Relaxed structures: KBa2Nb3O9

One point defect at a time was put into KBa2Nb3O9: O vacancy (site 1 of 2); Nb vacancy (site 1 of 2). The perfect cell has 30 atoms. Its lattice was held, and the atoms relaxed.

A neutral O vacancy (site 1 of 2) in KBa2Nb3O9 (P-3m1), 30-atom cell, relaxed in PBEsol (VASP):
29
Lattice="5.7182 0 0 -2.8591 4.9521 0 0 0 14.0154" pbc="T T T"
O 1.427 2.493 0.022
O 4.272 2.467 -0.001
O 0.013 4.941 0.022
Nb -0.047 3.275 1.093
Ba 2.858 1.65 2.315
O 0.003 1.656 2.348
O -1.423 4.127 2.348
Nb 0.051 0.029 3.54
O 4.277 0.822 4.627
O 2.85 3.293 4.627
O 1.435 0.829 4.684
Ba 0.001 3.302 4.723
Nb 2.874 1.659 5.868
K 0.006 0.004 7.026
O 2.873 0.007 7.01
O -1.417 2.483 7.005
O 1.443 2.485 7.01
Nb 0.006 3.305 8.157
Ba 2.86 1.651 9.31
O 0.002 1.664 9.365
O -1.417 4.122 9.365
O 1.42 4.121 9.363
Nb 2.855 4.95 10.514
O 1.425 0.823 11.676
O 4.267 0.825 11.663
Ba -0.004 3.299 11.685
O 2.848 3.283 11.663
Nb 2.845 1.643 12.852
K 0.003 0.002 13.985

A neutral Nb vacancy (site 1 of 2) in KBa2Nb3O9 (P-3m1), 30-atom cell, relaxed in PBEsol (VASP):
{"group": "P-3m1", "cell": {"a": 5.718, "c": 14.015}, "sites": [["Ba", "2d", "1/3", "2/3", 0.0733], ["Ba", "2d", "1/3", "2/3", 0.5841], ["K", "2c", 0, 0, 0.2375], ["Nb", "1b", 0, 0, 0.5], ["Nb", "2d", "1/3", "2/3", 0.3286], ["Nb", "2d", "1/3", "2/3", 0.8374], ["O", "6i", 0.0033, 0.5016, 0.261], ["O", "6i", 0.1677, 0.3354, 0.4221], ["O", "6i", 0.1747, 0.3494, 0.9066]]}
